Fe4Ta2O9 (P1)

The starting structure is Materials Project mp-1208436.

Method
VASP relaxed the atoms and the lattice in PBE+U, with PBE PAW potentials (O, Fe_pv, Ta_pv), a 520 eV cutoff, Gaussian smearing of 0.05 eV, U = 5.3 eV on Fe d and 5×5×2 k-points along the computed cell's own vectors. r2SCAN was run once at that geometry, with no U, from the same starting spins. The spins are collinear and spin–orbit coupling is left out, so no moment has an orbital part. An atom's moment is the part within a sphere round it, so the atoms' moments needn't add up to the cell's. In a test, such moments on V to Ni lay typically 0.2 to 0.4 μB from measured ordered moments. In a test, a search of spin orders like the one below ended with antiparallel spins for three in four known antiferromagnets, and with parallel ones for seven in eight ferromagnets.

Computing times, on virtual CPUs of a shared Intel Xeon server
Method | k-points | Work | Runs | Total CPU time
PBE+U (VASP) | 5×5×2 | 1 cell of 30 atoms, relaxed | 22 | 64 h
r2SCAN (VASP) | 5×5×2 | 1 cell of 30 atoms, fixed geometry | 1 | 17 h
A total includes any relaxation, mostly from another method's geometry, and further runs for band edges, spin states, other properties or references, whose cells and meshes can differ.

The PBE+U formation energy is against the pure elements, each relaxed by the same method but with no U on Fe. It includes the fitted corrections of Wang et al. (2021) that the Materials Project uses: −0.687 eV for each O and −2.256 eV for each Fe. In a test on known compounds, such values lay typically 0.05 eV per atom from measured enthalpies, and over 0.18 in one case of ten. It doesn't show whether the crystal is stable against other compounds.

Results
Net spin moment of the 30-atom cell: PBE+U gives 0.00 μB, r2SCAN gives 0.00 μB
Formation energy: PBE+U gives −2.392 eV/atom
Volume: PBE+U gives 11.71 Å³ per atom

In PBE+U the state given has antiparallel spins that cancel, and a gap at the computed k-points. Its spins started with sizes of 5 μB on Fe. The crystal was first relaxed from a start with parallel spins, and two other patterns of signs were then tried at that geometry. The lower lay 467 meV per atom of Fe below the first state, so it was relaxed in its turn and was taken further. The first had parallel spins, with a net moment of 32.00 μB for this cell. An order that wasn't tried may lie lower. While the symmetry was kept, the lowest of these states had partly filled d levels and no gap. So it was relaxed again with no symmetry, which lets the d orbitals fill otherwise. That lowered it by 150 meV per atom, and gave the structure and values here. The orders weren't compared again. Any distortions of under 0.02 Å were then averaged out. The crystal started in the space group P-3c1 and ended in P1. That change may belong to this one state at 0 K, and need not be seen in a sample.

Structure
The crystal is triclinic (P1). Its 30-atom cell in extended XYZ format, in Å:
30
Lattice="5.2984 0.0003 0.0666 -2.6489 4.5995 -0.0645 0.18 -0.0971 14.4168" pbc="T T T"
O 1.15 1.331 8.438
O 1.729 3.045 6.009
O 3.737 0.001 8.49
O 0.896 1.57 13.207
O -0.873 4.347 5.874
O 1.915 3.049 1.186
O 3.581 2.967 8.452
O -1.527 3.186 13.089
O -0.73 1.407 5.968
O 4.378 1.434 1.279
O 3.722 -0.07 13.233
O 1.753 0.114 1.287
O 1.604 -0.02 10.82
O 1.193 4.528 3.593
O -0.626 1.271 10.763
O 3.414 3.222 3.591
O 2.017 3.275 10.835
O 0.768 1.231 3.621
Fe 0.102 2.959 7.395
Fe 2.753 1.385 7.018
Fe 2.84 1.517 14.222
Fe -0.024 3.134 0.185
Fe 0.149 3.046 11.627
Fe 2.685 1.484 2.781
Fe 2.804 1.49 9.991
Fe 0.051 2.961 4.423
Ta -2.516 4.509 9.209
Ta 2.693 4.453 5.135
Ta 0.158 0.028 12.339
Ta 5.277 -0.005 2.134

Spin moments in μB, in the same order of atoms:
PBE+U: 0.02 −0.01 0.02 −0.01 −0.02 0.01 0.02 −0.02 −0.02 0.02 −0.02 0.03 0.00 0.00 0.01 0.01 −0.01 −0.01 3.75 −3.74 −3.74 3.75 −3.73 3.73 3.73 −3.73 −0.01 0.01 0.01 −0.02
r2SCAN: 0.03 −0.02 0.03 −0.02 −0.04 0.02 0.05 −0.04 −0.05 0.03 −0.05 0.05 0.00 0.00 0.02 0.02 −0.02 −0.02 3.63 −3.63 −3.63 3.64 −3.62 3.62 3.62 −3.62 −0.03 0.03 0.03 −0.04